Relaxed structures from a DFT study of H on Se's site in GeAsSe (Pnna)

They can include metastable forms and reference structures, such as a clean host or a free molecule. Learned potentials proposed many of the starting structures, and made any amorphous part.

A periodic cell (As16Ge16HSe15, charge +1), relaxed in r2SCAN+rVV10:
48
Lattice="10.1717 0 0 0 10.1885 0 0 0 11.9088" pbc="T T T"
Se 2.068 1.568 1.321
Se 0.156 8.548 1.255
Se 7.326 1.672 1.444
As 7.965 5.75 1.504
As 3.084 5.96 1.486
Se 5.903 8.613 1.471
As 4.685 4.1 1.588
As 9.895 4.246 1.615
Ge 8.398 7.938 2.496
Ge 1.178 10.1 2.748
Ge 4.236 7.569 2.943
Ge 6.363 0.231 3.038
Ge 3.421 2.554 3.017
Ge 8.813 2.592 3.081
Ge 1.345 5.303 3.126
Ge 6.341 4.944 3.212
H 0.802 6.5 3.945
As 2.919 9.174 4.256
As 4.476 0.88 4.505
As 9.863 0.854 4.476
As 8.056 9.363 4.535
Se 7.353 3.477 4.747
Se 2.124 3.685 4.66
Se 5.481 6.586 4.69
Se 8.007 6.64 7.21
Se 4.688 3.472 7.279
Se 9.835 3.492 7.283
Se 2.845 6.669 7.26
As 7.224 0.884 7.493
As 0.445 9.322 7.512
As 5.465 9.316 7.489
As 2.177 0.905 7.55
Ge 3.784 5.089 8.745
Ge 8.897 5.088 8.742
Ge 6.126 2.546 8.946
Ge 6.587 7.621 8.857
Ge 1.046 2.553 8.984
Ge 1.496 7.649 8.96
Ge 8.908 0.005 9.074
Ge 3.83 10.186 9.146
As 7.209 4.247 10.349
As 5.476 5.987 10.308
As 2.117 4.262 10.388
As 0.364 5.981 10.356
Se 8.011 8.559 10.515
Se 4.748 1.582 10.637
Se 9.762 1.588 10.608
Se 2.93 8.583 10.628

A periodic cell (As16Ge16HSe15, charge -1), relaxed in r2SCAN+rVV10:
48
Lattice="10.1717 0 0 0 10.1885 0 0 0 11.9088" pbc="T T T"
Se 5.567 8.61 1.237
Se 2.131 1.464 1.292
Se 7.436 1.591 1.31
As 4.718 4.122 1.526
Se 0.404 8.366 1.533
As 2.993 5.845 1.56
As 8.064 5.902 1.595
As 9.982 4.317 1.767
Ge 6.404 0.036 2.755
Ge 4.126 7.588 2.84
Ge 3.547 2.489 2.933
Ge 1.285 10.103 2.863
Ge 8.816 2.58 3.01
Ge 6.363 4.999 3.126
Ge 8.97 7.575 3.128
Ge 1.365 5.448 3.521
H 9.752 6.828 4.248
As 4.704 0.847 4.348
As 3.03 9.215 4.344
As 7.969 9.357 4.427
As 9.805 0.844 4.454
Se 7.283 3.442 4.642
Se 2.24 3.457 4.616
Se 5.47 6.638 4.584
Se 9.846 3.566 7.233
Se 2.869 6.697 7.245
Se 8.007 6.703 7.238
Se 4.728 3.517 7.294
As 2.203 0.928 7.51
As 7.234 0.943 7.517
As 0.452 9.36 7.476
As 5.495 9.36 7.508
Ge 8.909 5.123 8.743
Ge 3.811 5.138 8.753
Ge 1.08 2.612 8.918
Ge 1.5 7.68 8.933
Ge 6.627 7.697 8.917
Ge 6.138 2.593 8.985
Ge 3.833 0.036 9.148
Ge 8.937 0.054 9.07
As 5.49 6.042 10.336
As 2.131 4.296 10.377
As 7.229 4.302 10.378
As 0.381 6.018 10.355
Se 9.807 1.667 10.565
Se 2.911 8.613 10.613
Se 8.075 8.633 10.569
Se 4.725 1.632 10.652

A periodic cell (As16Ge16HSe15, atomic moments summing to 0.6 μB), relaxed in r2SCAN+rVV10:
48
Lattice="10.1717 0 0 0 10.1885 0 0 0 11.9088" pbc="T T T"
Se 2.195 1.572 1.333
Se 5.491 8.577 1.296
Se 7.284 1.569 1.365
Se 0.399 8.536 1.36
As 4.726 4.178 1.607
As 2.971 5.888 1.577
As 8.073 5.924 1.594
As 9.857 4.206 1.673
Ge 6.388 10.137 2.83
Ge 1.278 10.175 2.814
Ge 4.071 7.61 2.941
Ge 3.592 2.52 3.016
Ge 8.7 2.526 3.028
Ge 9.158 7.588 3.026
Ge 6.385 5.076 3.19
Ge 1.296 5.186 3.279
H 0.068 6.694 3.889
As 4.691 0.824 4.436
As 9.788 0.842 4.444
As 2.949 9.257 4.376
As 8.05 9.256 4.44
Se 5.467 6.693 4.648
Se 2.191 3.497 4.675
Se 7.295 3.5 4.691
Se 2.824 6.688 7.234
Se 4.726 3.522 7.277
Se 9.831 3.534 7.29
Se 8.039 6.715 7.255
As 2.181 0.934 7.534
As 7.259 0.954 7.526
As 0.426 9.372 7.505
As 5.514 9.379 7.494
Ge 3.794 5.135 8.726
Ge 8.907 5.127 8.766
Ge 1.489 7.684 8.935
Ge 6.616 7.703 8.901
Ge 1.075 2.596 8.973
Ge 6.136 2.601 8.967
Ge 3.845 0.038 9.124
Ge 8.925 0.059 9.114
As 5.471 6.047 10.303
As 2.145 4.3 10.385
As 7.205 4.307 10.371
As 0.388 6.016 10.367
Se 4.723 1.639 10.627
Se 9.821 1.64 10.626
Se 2.944 8.604 10.583
Se 8.022 8.635 10.582

A periodic cell (As16Ge16HSe15, atomic moments summing to 0.6 μB), relaxed in r2SCAN+rVV10:
48
Lattice="10.1717 0 0 0 10.1885 0 0 0 11.9088" pbc="T T T"
Se 2.182 1.549 1.311
Se 7.257 1.527 1.32
Se 5.477 8.54 1.297
Se 0.398 8.495 1.359
As 2.955 5.88 1.531
As 4.692 4.154 1.579
As 9.777 4.165 1.551
As 8.025 5.921 1.56
Ge 6.37 10.119 2.814
Ge 1.272 10.154 2.798
Ge 4.04 7.589 2.937
Ge 3.553 2.517 3.009
Ge 8.673 2.5 2.97
Ge 9.172 7.527 3.03
Ge 1.234 5.117 3.136
Ge 6.353 5.052 3.162
H 0.231 6.462 3.779
As 4.648 0.796 4.41
As 9.76 0.823 4.4
As 2.913 9.228 4.388
As 8.036 9.225 4.418
Se 2.103 3.502 4.631
Se 7.285 3.474 4.649
Se 5.429 6.649 4.638
Se 2.834 6.68 7.225
Se 7.97 6.661 7.24
Se 4.692 3.492 7.263
Se 9.775 3.497 7.275
As 2.142 0.915 7.516
As 7.226 0.918 7.508
As 0.398 9.342 7.504
As 5.481 9.339 7.507
Ge 3.77 5.106 8.721
Ge 8.861 5.091 8.756
Ge 6.572 7.646 8.91
Ge 1.47 7.652 8.922
Ge 1.025 2.566 8.956
Ge 6.102 2.562 8.952
Ge 3.797 0.009 9.118
Ge 8.88 0.011 9.107
As 0.35 5.992 10.344
As 5.433 5.995 10.326
As 2.102 4.272 10.361
As 7.174 4.261 10.37
Se 4.692 1.601 10.615
Se 9.772 1.603 10.608
Se 2.89 8.59 10.591
Se 7.983 8.59 10.583

A periodic cell (As16Ge16HSe15, atomic moments summing to 0.6 μB), relaxed in r2SCAN+rVV10:
48
Lattice="10.1717 0 0 0 10.1885 0 0 0 11.9088" pbc="T T T"
Se 2.229 1.57 1.385
Se 7.2 1.654 1.375
As 8.005 5.79 1.372
Se 0.723 8.334 1.424
Se 5.405 8.702 1.366
As 9.88 4.205 1.574
As 2.981 5.95 1.633
As 4.685 4.179 1.658
Ge 8.567 8.143 1.968
Ge 1.31 10.141 2.84
Ge 6.308 0.087 2.914
Ge 8.719 2.558 2.979
Ge 4.071 7.644 3.039
Ge 3.534 2.58 3.104
Ge 6.417 5.11 3.156
Ge 1.246 5.19 3.203
H 0.625 6.31 4.073
As 8.089 9.15 4.221
As 9.733 0.787 4.359
As 4.619 0.891 4.535
As 2.932 9.278 4.488
Se 2.088 3.575 4.71
Se 7.388 3.579 4.675
Se 5.537 6.713 4.66
Se 4.687 3.489 7.233
Se 2.843 6.662 7.239
Se 9.831 3.499 7.309
Se 8.034 6.675 7.273
As 2.15 0.906 7.538
As 7.265 0.876 7.474
As 0.415 9.326 7.536
As 5.512 9.304 7.485
Ge 3.793 5.088 8.726
Ge 8.904 5.087 8.786
Ge 6.13 2.547 8.885
Ge 1.506 7.646 8.95
Ge 6.588 7.626 8.916
Ge 1.053 2.549 9.004
Ge 8.894 0.011 9.124
Ge 3.84 10.178 9.092
As 7.193 4.211 10.346
As 5.467 5.959 10.329
As 2.15 4.253 10.397
As 0.398 5.978 10.375
Se 4.744 1.586 10.574
Se 9.774 1.596 10.641
Se 2.967 8.574 10.583
Se 7.96 8.614 10.609

A periodic cell (As16Ge16HSe15, charge -1), relaxed in r2SCAN+rVV10:
48
Lattice="10.1717 0 0 0 10.1885 0 0 0 11.9088" pbc="T T T"
Se 5.574 8.539 1.227
Se 2.147 1.443 1.262
Se 7.423 1.538 1.3
As 4.742 4.082 1.519
Se 0.388 8.368 1.451
As 2.99 5.779 1.553
As 8.076 5.858 1.592
As 9.984 4.256 1.757
Ge 6.412 10.155 2.744
Ge 4.121 7.528 2.827
Ge 1.288 10.067 2.809
Ge 3.569 2.438 2.913
Ge 8.808 2.525 2.996
Ge 6.376 4.963 3.132
Ge 9.014 7.55 3.083
Ge 1.368 5.367 3.514
H 9.883 6.833 4.161
As 4.7 0.775 4.326
As 3.011 9.159 4.308
As 9.817 0.793 4.423
As 7.99 9.294 4.408
Se 2.255 3.388 4.602
Se 7.284 3.388 4.637
Se 5.46 6.594 4.585
Se 9.842 3.518 7.227
Se 2.859 6.659 7.228
Se 8.005 6.66 7.217
Se 4.724 3.475 7.275
As 2.198 0.888 7.503
As 7.237 0.901 7.505
As 0.448 9.321 7.472
As 5.493 9.323 7.49
Ge 3.804 5.096 8.73
Ge 8.905 5.085 8.729
Ge 1.072 2.566 8.918
Ge 1.5 7.641 8.923
Ge 6.615 7.651 8.895
Ge 6.137 2.554 8.964
Ge 8.931 0.01 9.069
Ge 3.833 10.186 9.136
As 0.381 5.973 10.341
As 5.483 5.996 10.316
As 2.133 4.253 10.365
As 7.226 4.261 10.364
Se 4.731 1.591 10.636
Se 9.801 1.622 10.565
Se 2.923 8.567 10.599
Se 8.056 8.584 10.553

A periodic cell (As16Ge16HSe15, charge -1), relaxed in r2SCAN+rVV10:
48
Lattice="10.1717 0 0 0 10.1885 0 0 0 11.9088" pbc="T T T"
Se 5.463 8.554 1.245
Se 2.092 1.459 1.281
Se 7.326 1.537 1.272
As 4.716 4.132 1.515
As 9.766 4.187 1.545
As 2.977 5.854 1.463
Se 0.355 8.313 1.631
As 8.097 6.052 1.755
Ge 6.378 10.14 2.738
Ge 3.539 2.466 2.9
Ge 4.032 7.58 2.883
Ge 1.229 10.1 2.862
Ge 8.698 2.509 2.972
Ge 1.306 5.047 3.079
Ge 6.356 5.035 3.132
Ge 9.267 7.388 3.567
H 0.56 6.204 3.966
As 4.673 0.819 4.314
As 9.712 0.824 4.439
As 2.962 9.233 4.375
As 7.916 9.307 4.412
Se 7.223 3.419 4.623
Se 2.191 3.467 4.578
Se 5.367 6.6 4.608
Se 9.777 3.523 7.245
Se 2.847 6.692 7.237
Se 7.948 6.673 7.226
Se 4.704 3.512 7.291
As 2.152 0.921 7.5
As 7.203 0.943 7.513
As 0.4 9.354 7.481
As 5.47 9.355 7.516
Ge 3.773 5.122 8.746
Ge 8.859 5.108 8.74
Ge 1.021 2.58 8.925
Ge 1.459 7.662 8.918
Ge 6.576 7.665 8.918
Ge 6.101 2.576 8.993
Ge 3.785 0.016 9.133
Ge 8.879 0.026 9.085
As 0.337 6.006 10.344
As 5.444 6.012 10.343
As 2.082 4.278 10.356
As 7.197 4.285 10.394
Se 4.66 1.618 10.639
Se 9.765 1.629 10.582
Se 2.846 8.612 10.606
Se 8.02 8.594 10.575

A periodic cell (As32Ge32HSe31, charge +1), relaxed in r2SCAN+rVV10:
96
Lattice="10.1717 10.1885 0 10.1717 -10.1885 0 10.1717 0 -11.9088" pbc="T T T"
Se 25.866 -1.581 -10.663
Se 22.452 1.545 -10.667
Se 20.526 -1.636 -10.644
Se 12.371 1.61 -10.587
Se 27.658 1.6 -10.601
Se 20.717 8.587 -10.65
Se 16.006 -1.582 -10.451
Se 17.499 1.649 -10.529
As 18.132 -4.419 -10.443
As 13.217 -4.2 -10.413
As 23.314 -4.221 -10.419
As 25.036 4.143 -10.394
As 14.877 4.21 -10.364
As 20.002 4.257 -10.379
As 18.226 5.971 -10.388
As 20.025 -5.991 -10.338
Ge 18.609 -2.257 -9.418
Ge 11.477 -0.037 -9.152
Ge 21.545 -0.042 -9.178
Ge 26.725 0.003 -9.13
Ge 24.435 -2.547 -9.031
Ge 23.865 2.494 -9
Ge 19.308 7.655 -8.963
Ge 18.917 -7.673 -8.928
Ge 14.364 -2.591 -8.93
Ge 16.564 0.206 -8.923
Ge 13.71 2.624 -8.9
Ge 18.933 2.629 -8.889
Ge 21.63 -4.965 -8.782
Ge 16.556 5.109 -8.771
Ge 21.682 5.165 -8.801
Ge 16.502 -5.229 -8.744
H 21.052 -3.796 -7.945
As 13.174 -0.911 -7.568
As 23.254 -0.931 -7.62
As 24.974 0.834 -7.563
As 8.055 -0.864 -7.515
As 9.842 0.841 -7.516
As 20.022 0.908 -7.498
As 18.264 -0.81 -7.412
As 14.779 0.956 -7.435
Se 17.483 -6.758 -7.254
Se 10.589 -3.449 -7.303
Se 22.524 3.523 -7.326
Se 12.33 3.659 -7.259
Se 15.641 6.731 -7.315
Se 15.665 -3.606 -7.235
Se 17.485 3.561 -7.246
Se 14.884 -6.714 -4.661
Se 7.993 -3.534 -4.705
Se 13.073 -3.522 -4.661
Se 18.195 -3.534 -4.671
Se 14.867 3.489 -4.68
Se 19.995 3.484 -4.678
Se 13.037 6.679 -4.666
Se 9.816 3.484 -4.649
As 5.47 -0.872 -4.442
As 10.578 -0.887 -4.424
As 15.643 -0.898 -4.424
As 20.761 -0.882 -4.401
As 17.391 0.848 -4.442
As 7.226 0.866 -4.444
As 12.32 0.858 -4.417
As 22.501 0.865 -4.413
Ge 8.9 -5.11 -3.2
Ge 13.988 -5.109 -3.175
Ge 8.914 5.081 -3.158
Ge 13.968 5.088 -3.189
Ge 6.576 -2.565 -3.058
Ge 11.228 -7.647 -2.998
Ge 11.665 -2.56 -2.997
Ge 16.77 -2.563 -3.023
Ge 6.147 2.541 -3.001
Ge 11.23 2.534 -2.983
Ge 16.296 2.541 -3.024
Ge 11.677 7.644 -2.966
Ge 3.832 0.004 -2.809
Ge 8.899 -0.001 -2.844
Ge 13.986 -0.016 -2.808
Ge 19.074 0.003 -2.828
As 12.311 -5.969 -1.571
As 10.555 -4.231 -1.586
As 15.663 -4.218 -1.588
As 7.23 4.218 -1.567
As 12.321 4.218 -1.559
As 17.39 4.22 -1.596
As 10.575 5.967 -1.552
As 15.652 5.976 -1.608
Se 7.989 -1.619 -1.391
Se 18.165 -1.595 -1.353
Se 9.796 -8.586 -1.34
Se 2.942 -1.589 -1.317
Se 13.071 -1.608 -1.325
Se 4.752 1.589 -1.318
Se 9.795 1.576 -1.332
Se 14.907 1.585 -1.338

A periodic cell (As32Ge32HSe31, charge -1), relaxed in r2SCAN+rVV10:
96
Lattice="10.1717 10.1885 0 10.1717 -10.1885 0 10.1717 0 -11.9088" pbc="T T T"
Se 25.894 -1.581 -10.653
Se 15.649 -1.632 -10.607
Se 12.394 1.535 -10.643
Se 17.499 1.535 -10.623
Se 22.496 1.49 -10.585
Se 27.704 1.63 -10.574
Se 20.729 8.55 -10.597
As 13.139 -4.264 -10.363
Se 20.707 -1.801 -10.385
As 14.918 4.165 -10.381
As 19.98 4.178 -10.363
As 25.037 4.155 -10.36
As 18.239 5.927 -10.363
As 18.196 -4.258 -10.32
As 23.313 -4.334 -10.346
As 20.12 -5.851 -10.154
Ge 21.621 -0.091 -9.052
Ge 11.477 -0.018 -9.136
Ge 16.519 -0.004 -9.126
Ge 26.763 0.008 -9.138
Ge 24.456 -2.609 -9.046
Ge 13.756 2.541 -8.954
Ge 23.92 2.481 -8.953
Ge 18.951 -7.581 -8.904
Ge 14.235 -2.581 -8.941
Ge 18.883 2.504 -8.941
Ge 19.306 7.62 -8.93
Ge 19.116 -2.6 -8.784
Ge 16.556 5.05 -8.773
Ge 21.631 5.076 -8.76
Ge 16.531 -5.165 -8.747
Ge 21.707 -4.744 -8.391
H 19.894 -3.353 -7.664
As 23.367 -0.965 -7.553
As 8.069 -0.86 -7.514
As 13.139 -0.895 -7.532
As 18.132 -0.815 -7.467
As 19.955 0.844 -7.484
As 25.057 0.83 -7.529
As 9.836 0.871 -7.517
As 14.862 0.86 -7.546
Se 15.603 -3.57 -7.26
Se 10.549 -3.528 -7.264
Se 12.386 3.451 -7.287
Se 17.483 3.478 -7.279
Se 22.529 3.466 -7.285
Se 15.684 6.686 -7.313
Se 17.431 -6.745 -7.241
Se 18.179 -3.533 -4.679
Se 9.82 3.491 -4.668
Se 13.043 6.649 -4.69
Se 14.887 -6.692 -4.64
Se 7.994 -3.521 -4.632
Se 13.069 -3.517 -4.628
Se 14.886 3.469 -4.644
Se 19.986 3.499 -4.644
As 5.487 -0.888 -4.404
As 10.575 -0.893 -4.398
As 15.649 -0.873 -4.407
As 20.748 -0.873 -4.427
As 12.329 0.848 -4.408
As 7.23 0.86 -4.409
As 17.388 0.882 -4.405
As 22.496 0.866 -4.419
Ge 8.907 5.078 -3.172
Ge 13.978 5.088 -3.183
Ge 8.907 -5.106 -3.139
Ge 13.984 -5.1 -3.139
Ge 11.241 -7.639 -2.981
Ge 11.664 -2.558 -2.955
Ge 16.775 -2.551 -3.014
Ge 6.591 -2.547 -2.971
Ge 6.141 2.545 -2.982
Ge 11.238 2.544 -2.998
Ge 16.303 2.552 -2.958
Ge 11.67 7.634 -3.01
Ge 3.822 0.004 -2.807
Ge 8.908 -0.005 -2.805
Ge 13.99 -0.007 -2.778
Ge 19.082 0.014 -2.823
As 15.671 -4.202 -1.566
As 7.234 4.227 -1.559
As 12.318 4.221 -1.56
As 10.573 5.969 -1.572
As 15.644 5.967 -1.569
As 12.317 -5.969 -1.524
As 10.565 -4.226 -1.523
As 17.4 4.228 -1.526
Se 18.198 -1.606 -1.352
Se 9.816 -8.59 -1.323
Se 2.905 -1.599 -1.34
Se 7.994 -1.582 -1.303
Se 13.085 -1.61 -1.294
Se 4.736 1.59 -1.309
Se 9.816 1.601 -1.328
Se 14.893 1.592 -1.288

A periodic cell (As32Ge32HSe31, atomic moments summing to 0.6 μB), relaxed in r2SCAN+rVV10:
96
Lattice="10.1717 10.1885 0 10.1717 -10.1885 0 10.1717 0 -11.9088" pbc="T T T"
Se 15.64 -1.628 -10.582
Se 25.831 -1.594 -10.628
Se 17.461 1.545 -10.586
Se 12.389 1.551 -10.607
Se 22.525 1.568 -10.607
Se 27.634 1.593 -10.591
Se 20.725 8.569 -10.595
Se 20.722 -1.661 -10.538
As 14.866 -5.987 -10.356
As 23.31 -4.276 -10.37
As 13.121 -4.24 -10.361
As 19.958 4.202 -10.354
As 18.214 5.947 -10.364
As 19.993 -5.937 -10.281
As 18.191 -4.223 -10.342
As 14.892 4.189 -10.345
Ge 11.458 -0.015 -9.115
Ge 16.537 -0.029 -9.09
Ge 21.618 -0.011 -9.108
Ge 26.719 -0.009 -9.118
Ge 24.407 -2.564 -8.984
Ge 18.871 -7.635 -8.926
Ge 14.21 -2.569 -8.923
Ge 19.277 -2.578 -8.885
Ge 13.759 2.539 -8.926
Ge 18.854 2.534 -8.928
Ge 23.931 2.53 -8.94
Ge 19.303 7.625 -8.932
Ge 16.545 5.09 -8.753
Ge 21.621 5.086 -8.754
Ge 16.524 -5.108 -8.748
Ge 21.633 -4.989 -8.674
H 20.276 -3.424 -7.954
As 8.045 -0.878 -7.508
As 13.121 -0.887 -7.5
As 18.213 -0.886 -7.473
As 23.301 -0.907 -7.539
As 9.792 0.871 -7.512
As 14.864 0.862 -7.497
As 19.957 0.867 -7.501
As 25.029 0.853 -7.512
Se 17.439 -6.698 -7.262
Se 10.541 -3.513 -7.26
Se 12.321 3.481 -7.279
Se 17.447 3.498 -7.266
Se 22.528 3.49 -7.271
Se 15.635 6.701 -7.284
Se 15.613 -3.524 -7.25
Se 18.172 -3.52 -4.656
Se 14.873 3.496 -4.661
Se 13.016 6.673 -4.667
Se 14.878 -6.694 -4.642
Se 7.978 -3.503 -4.641
Se 13.057 -3.51 -4.637
Se 9.788 3.485 -4.645
Se 19.97 3.505 -4.645
As 5.473 -0.871 -4.405
As 10.558 -0.883 -4.396
As 15.651 -0.873 -4.408
As 20.738 -0.865 -4.397
As 7.221 0.876 -4.407
As 12.305 0.866 -4.405
As 17.389 0.886 -4.413
As 22.482 0.882 -4.405
Ge 8.883 -5.095 -3.153
Ge 13.974 -5.098 -3.153
Ge 8.889 5.083 -3.153
Ge 13.957 5.094 -3.181
Ge 11.212 -7.633 -2.978
Ge 11.652 -2.554 -2.967
Ge 6.565 -2.543 -2.979
Ge 16.757 -2.548 -2.997
Ge 6.124 2.549 -2.977
Ge 11.216 2.547 -2.98
Ge 16.287 2.56 -2.985
Ge 11.645 7.641 -2.976
Ge 3.807 0.006 -2.798
Ge 8.889 0.002 -2.798
Ge 13.978 -0.005 -2.798
Ge 19.059 0.013 -2.806
As 15.646 -4.206 -1.566
As 12.3 4.233 -1.557
As 17.373 4.239 -1.551
As 10.547 5.97 -1.551
As 15.618 5.977 -1.572
As 12.302 -5.958 -1.544
As 10.547 -4.221 -1.545
As 7.212 4.229 -1.547
Se 9.793 -8.585 -1.315
Se 2.891 -1.587 -1.318
Se 7.97 -1.584 -1.31
Se 13.066 -1.593 -1.308
Se 18.161 -1.591 -1.327
Se 4.714 1.598 -1.306
Se 9.801 1.597 -1.312
Se 14.879 1.6 -1.317

A periodic cell (As16Ge16HSe15, charge +1), relaxed in r2SCAN+rVV10:
48
Lattice="10.1717 0 0 0 10.1885 0 0 0 11.9088" pbc="T T T"
Se 2.185 1.599 1.317
Se 7.269 1.598 1.328
Se 0.461 8.489 1.299
Se 5.516 8.602 1.279
As 8.004 5.821 1.485
As 3.003 5.908 1.527
As 4.724 4.162 1.59
As 9.872 4.203 1.578
Ge 8.794 7.827 2.532
Ge 1.282 0.007 2.79
Ge 6.327 0.027 2.807
Ge 4.099 7.607 2.918
Ge 3.572 2.526 3.022
Ge 8.698 2.548 2.988
Ge 1.327 5.138 3.161
Ge 6.356 5.064 3.202
H 0.791 6.307 4.034
As 2.927 9.237 4.346
As 9.794 0.858 4.4
As 8.078 9.264 4.354
As 4.649 0.825 4.46
Se 5.5 6.724 4.632
Se 2.176 3.536 4.662
Se 7.308 3.494 4.672
Se 4.736 3.498 7.224
Se 9.832 3.491 7.249
Se 2.852 6.662 7.184
Se 8.035 6.675 7.202
As 2.186 0.916 7.484
As 7.275 0.923 7.47
As 0.438 9.347 7.465
As 5.523 9.353 7.458
Ge 3.808 5.107 8.68
Ge 8.916 5.099 8.713
Ge 6.609 7.655 8.845
Ge 1.075 2.562 8.931
Ge 6.146 2.569 8.909
Ge 1.502 7.65 8.875
Ge 3.842 0.011 9.072
Ge 8.928 0.022 9.065
As 2.148 4.277 10.325
As 7.211 4.28 10.309
As 0.394 5.996 10.312
As 5.475 6.016 10.268
Se 2.95 8.57 10.528
Se 8.016 8.593 10.521
Se 4.747 1.597 10.571
Se 9.832 1.589 10.583

A periodic cell (As16Ge16HSe15, charge +1), relaxed in r2SCAN+rVV10:
48
Lattice="10.1717 0 0 0 10.1885 0 0 0 11.9088" pbc="T T T"
Se 5.501 8.615 1.337
Se 2.151 1.609 1.351
Se 7.227 1.623 1.385
Se 0.411 8.508 1.381
As 7.968 5.864 1.539
As 4.691 4.173 1.623
As 9.819 4.222 1.618
As 2.973 5.92 1.567
Ge 8.77 7.84 2.645
Ge 1.25 0.037 2.843
Ge 6.309 0.043 2.871
Ge 8.659 2.582 3.038
Ge 4.058 7.631 2.96
Ge 3.537 2.548 3.056
Ge 1.292 5.147 3.189
Ge 6.314 5.082 3.237
H 0.719 6.304 4.038
As 9.761 0.894 4.446
As 2.892 9.261 4.397
As 8.043 9.299 4.444
As 4.606 0.844 4.5
Se 2.127 3.549 4.697
Se 7.271 3.526 4.722
Se 5.453 6.736 4.675
Se 2.807 6.692 7.225
Se 7.964 6.682 7.247
Se 4.683 3.514 7.271
Se 9.768 3.5 7.293
As 2.128 0.921 7.531
As 7.214 0.925 7.525
As 0.379 9.356 7.505
As 5.463 9.351 7.505
Ge 3.75 5.127 8.719
Ge 8.851 5.106 8.757
Ge 1.45 7.667 8.918
Ge 6.559 7.665 8.904
Ge 1.021 2.574 8.972
Ge 6.087 2.579 8.957
Ge 3.788 0.021 9.121
Ge 8.879 0.033 9.115
As 0.341 6.002 10.341
As 5.422 6.018 10.314
As 2.097 4.286 10.368
As 7.159 4.281 10.367
Se 4.687 1.612 10.619
Se 9.778 1.607 10.629
Se 2.891 8.589 10.581
Se 7.976 8.604 10.574

A periodic cell (As32Ge32HSe31, charge +1), relaxed in r2SCAN+rVV10:
96
Lattice="10.1717 10.1885 0 10.1717 -10.1885 0 10.1717 0 -11.9088" pbc="T T T"
Se 20.772 -1.688 -10.558
Se 15.659 -1.597 -10.567
Se 25.829 -1.58 -10.616
Se 12.34 1.629 -10.556
Se 17.468 1.565 -10.571
Se 22.52 1.572 -10.614
Se 27.623 1.613 -10.583
Se 20.718 8.599 -10.6
As 14.853 -5.989 -10.352
As 18.161 -4.339 -10.408
As 13.126 -4.225 -10.353
As 23.315 -4.229 -10.354
As 19.961 4.223 -10.354
As 18.214 5.966 -10.361
As 20.024 -5.987 -10.331
As 14.877 4.207 -10.328
Ge 18.957 -2.352 -9.298
Ge 11.444 -0.001 -9.102
Ge 16.503 0.033 -9.069
Ge 21.631 0.014 -9.093
Ge 26.72 0.006 -9.109
Ge 24.43 -2.546 -8.953
Ge 18.875 -7.641 -8.918
Ge 14.217 -2.555 -8.915
Ge 23.916 2.534 -8.931
Ge 13.745 2.58 -8.881
Ge 18.86 2.568 -8.917
Ge 19.304 7.646 -8.931
Ge 16.494 -5.12 -8.726
Ge 21.644 -5.034 -8.733
Ge 16.551 5.106 -8.744
Ge 21.619 5.108 -8.747
H 21.042 -3.889 -7.868
As 8.037 -0.869 -7.494
As 13.115 -0.875 -7.495
As 18.251 -0.885 -7.483
As 23.302 -0.891 -7.522
As 9.787 0.873 -7.491
As 14.839 0.893 -7.452
As 19.969 0.885 -7.502
As 25.03 0.868 -7.504
Se 17.47 -6.671 -7.25
Se 10.546 -3.486 -7.258
Se 15.652 -3.481 -7.253
Se 17.447 3.508 -7.253
Se 22.508 3.494 -7.27
Se 15.655 6.715 -7.264
Se 12.353 3.587 -7.222
Se 7.982 -3.503 -4.652
Se 18.169 -3.525 -4.65
Se 14.878 3.499 -4.659
Se 13.017 6.676 -4.667
Se 14.88 -6.698 -4.641
Se 13.065 -3.51 -4.645
Se 9.791 3.481 -4.629
Se 19.968 3.498 -4.643
As 5.471 -0.864 -4.405
As 10.562 -0.874 -4.401
As 15.645 -0.882 -4.399
As 20.74 -0.868 -4.395
As 7.221 0.88 -4.406
As 12.308 0.872 -4.399
As 17.392 0.864 -4.408
As 22.481 0.88 -4.395
Ge 8.885 -5.093 -3.162
Ge 13.976 -5.098 -3.156
Ge 13.953 5.096 -3.182
Ge 8.891 5.083 -3.144
Ge 11.212 -7.634 -2.972
Ge 16.758 -2.551 -2.989
Ge 6.567 -2.544 -2.996
Ge 11.657 -2.55 -2.982
Ge 11.218 2.545 -2.964
Ge 6.126 2.55 -2.971
Ge 16.294 2.554 -2.991
Ge 11.651 7.645 -2.973
Ge 3.811 0.009 -2.793
Ge 8.893 0.008 -2.803
Ge 13.978 0 -2.795
Ge 19.069 0.007 -2.799
As 10.553 -4.217 -1.562
As 15.646 -4.211 -1.563
As 17.375 4.24 -1.56
As 15.623 5.982 -1.581
As 12.304 -5.957 -1.546
As 7.214 4.227 -1.541
As 12.307 4.233 -1.548
As 10.554 5.973 -1.548
Se 9.791 -8.583 -1.31
Se 2.903 -1.591 -1.317
Se 7.974 -1.588 -1.327
Se 13.072 -1.6 -1.314
Se 18.159 -1.589 -1.321
Se 4.715 1.602 -1.3
Se 9.802 1.587 -1.3
Se 14.897 1.595 -1.316

A periodic cell (As16Ge16HSe15, charge +1), relaxed in r2SCAN+rVV10:
48
Lattice="10.1717 0 0 0 10.1885 0 0 0 11.9088" pbc="T T T"
As 3.086 5.686 1.325
Se 0.48 8.699 1.344
Se 7.126 1.382 1.384
As 9.482 4.097 1.43
Se 5.416 8.388 1.372
Se 2.187 1.914 1.468
As 4.946 4.12 1.59
As 8.084 6.113 1.645
Ge 1.482 4.197 2.476
Ge 1.221 0.156 2.874
Ge 6.372 9.926 2.9
Ge 8.49 2.47 2.983
Ge 3.868 7.476 2.965
Ge 9.398 7.607 3.059
Ge 3.881 2.55 3.203
Ge 6.411 5.227 3.235
H 0.228 6.866 3.997
As 2.848 9.269 4.376
As 4.725 0.663 4.543
As 9.698 0.932 4.477
As 8.141 9.187 4.478
Se 2.232 3.589 4.647
Se 7.232 3.548 4.681
Se 5.272 6.648 4.722
Se 2.787 6.708 7.238
Se 7.938 6.689 7.241
Se 4.678 3.526 7.298
Se 9.757 3.53 7.276
As 2.116 0.937 7.512
As 7.21 0.953 7.548
As 0.363 9.369 7.49
As 5.471 9.374 7.51
Ge 3.748 5.152 8.733
Ge 8.84 5.128 8.755
Ge 1.005 2.593 8.95
Ge 1.441 7.706 8.928
Ge 6.564 7.694 8.916
Ge 6.082 2.593 8.992
Ge 8.88 0.041 9.123
Ge 3.786 0.053 9.107
As 0.326 6.04 10.343
As 5.417 6.048 10.322
As 2.067 4.309 10.351
As 7.152 4.311 10.379
Se 4.653 1.637 10.635
Se 9.781 1.627 10.624
Se 2.889 8.634 10.578
Se 7.995 8.605 10.589
